Relaxed structures: TiO2

Biaxial strain was applied to TiO2 in the (010) plane. Positive strain is tensile. The atoms and the rest of the lattice relaxed, so that the only stress is the imposed one.

TiO2 (Pbcn), -3% biaxial strain in the (010) plane, relaxed in PBE (VASP):
{"group": "Pbcn", "cell": {"a": 4.445, "b": 5.76, "c": 4.783}, "sites": [["O", "8d", 0.234, 0.3838, 0.5827], ["Ti", "4c", 0, 0.3235, 0.25]]}

TiO2 (Pbcn), -3% biaxial strain in the (010) plane, relaxed in vdW-DF-cx (SIESTA):
{"group": "Pbcn", "cell": {"a": 4.405, "b": 5.696, "c": 4.749}, "sites": [["O", "8d", 0.2357, 0.387, 0.5822], ["Ti", "4c", 0, 0.325, 0.25]]}

TiO2 (Pbcn), -1.5% biaxial strain in the (010) plane, relaxed in PBE (VASP):
{"group": "Pbcn", "cell": {"a": 4.514, "b": 5.664, "c": 4.857}, "sites": [["O", "8d", 0.2313, 0.3823, 0.5818], ["Ti", "4c", 0, 0.3234, 0.25]]}

TiO2 (Pbcn), -1.5% biaxial strain in the (010) plane, relaxed in vdW-DF-cx (SIESTA):
{"group": "Pbcn", "cell": {"a": 4.473, "b": 5.599, "c": 4.823}, "sites": [["O", "8d", 0.2327, 0.3857, 0.581], ["Ti", "4c", 0, 0.3241, 0.25]]}

TiO2 (Pbcn), +1.5% biaxial strain in the (010) plane, relaxed in PBE (VASP):
{"group": "Pbcn", "cell": {"a": 4.651, "b": 5.494, "c": 5.005}, "sites": [["O", "8d", 0.226, 0.3786, 0.5808], ["Ti", "4c", 0, 0.3241, 0.25]]}

TiO2 (Pbcn), +1.5% biaxial strain in the (010) plane, relaxed in vdW-DF-cx (SIESTA):
{"group": "Pbcn", "cell": {"a": 4.609, "b": 5.43, "c": 4.97}, "sites": [["O", "8d", 0.2271, 0.3821, 0.5796], ["Ti", "4c", 0, 0.3234, 0.25]]}

TiO2 (Pbcn), +3% biaxial strain in the (010) plane, relaxed in PBE (VASP):
{"group": "Pbcn", "cell": {"a": 4.72, "b": 5.418, "c": 5.079}, "sites": [["O", "8d", 0.2232, 0.3764, 0.5809], ["Ti", "4c", 0, 0.3256, 0.25]]}

TiO2 (Pbcn), +3% biaxial strain in the (010) plane, relaxed in vdW-DF-cx (SIESTA):
{"group": "Pbcn", "cell": {"a": 4.677, "b": 5.355, "c": 5.043}, "sites": [["O", "8d", 0.2243, 0.3799, 0.5795], ["Ti", "4c", 0, 0.3239, 0.25]]}

TiO2 (Pbcn), +3% biaxial strain in the (010) plane, other dimensions held, relaxed in PBE (VASP):
{"group": "Pbcn", "cell": {"a": 4.72, "b": 5.575, "c": 5.079}, "sites": [["O", "8d", 0.225, 0.3749, 0.5812], ["Ti", "4c", 0, 0.3228, 0.25]]}

TiO2 (Pbcn), +3% biaxial strain in the (010) plane, other dimensions held, relaxed in vdW-DF-cx (SIESTA):
{"group": "Pbcn", "cell": {"a": 4.677, "b": 5.511, "c": 5.043}, "sites": [["O", "8d", 0.2252, 0.3781, 0.5808], ["Ti", "4c", 0, 0.3233, 0.25]]}
